Crystal record: Mg4ZnCu3 (P4/mmm)

This crystal was derived from Mg4IrCu3 (P4/mmm) by replacing Ir by Zn.

We optimised the atoms and lattice with plane-wave r2SCAN in our DFT code, keeping the symmetry. For comparison we relaxed it with PBEsol (our DFT code) and the machine-learned potential PET-MAD-S 1.6.

Computing times, on virtual CPUs of a shared AMD EPYC server
Method | k-points | One run
r2SCAN (our DFT code) | 8×8×6 | 48 s on 1 CPU
PBEsol (our DFT code) | 8×8×6 | 41 s on 1 CPU
MS0 (VASP) | 8×8×6 | not given
r2SCAN+SOC (our DFT code) | 8×8×6 | 81 s on 2 CPUs
HSE06 (our DFT code) | 7×7×5 | 64 s on 4 CPUs
PET-MAD-S 1.6 | n/a | under 1 s on 1 CPU
One run is the wall time to compute the 8-atom cell from scratch, at fixed geometry with those k-points, plus any analysis of its bands, orbitals and charges, which differs between methods.

The resistivity is only the part that phonons cause in a perfect, ordered crystal, by the Boltzmann equation with harmonic phonons and no thermal expansion. In tests, half of 74 compounds measured 1.1 to 2 times r2SCAN's value, or 1.2 to 2.1 times PBEsol's, in part from their defects. A quarter measured more, carbides often several times as much, and a few about a third less than was computed. The mean over directions is the inverse of the mean conductivity, and is near a polycrystal's value.

Property | r2SCAN | PBEsol | PET-MAD-S 1.6
Formation energy (eV/atom) | −0.064 | −0.058 | −0.077
Volume per atom (Å³) | 15.66 | 15.52 | 15.66
Resistivity from phonons at 300 K (mean over directions), in μΩ cm | 5.46 | 5.69 | n/a
Bulk modulus (GPa) | n/a | 71 | 69

It has no band gap in r2SCAN. It has none in HSE06 either.

At 0 K, r2SCAN finds no imaginary vibration in a supercell of 144 atoms, though PET-MAD-S 1.6 finds a vibration that is very soft or unstable.

{"space_group": "P4/mmm (No. 123)", "abc_angstrom": [4.431, 4.431, 6.381], "angles": [90, 90, 90], "sites": [["Mg", "4i", 0, 0.5, 0.2562], ["Cu", "1b", 0, 0, 0.5], ["Cu", "1c", 0.5, 0.5, 0], ["Cu", "1d", 0.5, 0.5, 0.5], ["Zn", "1a", 0, 0, 0]]}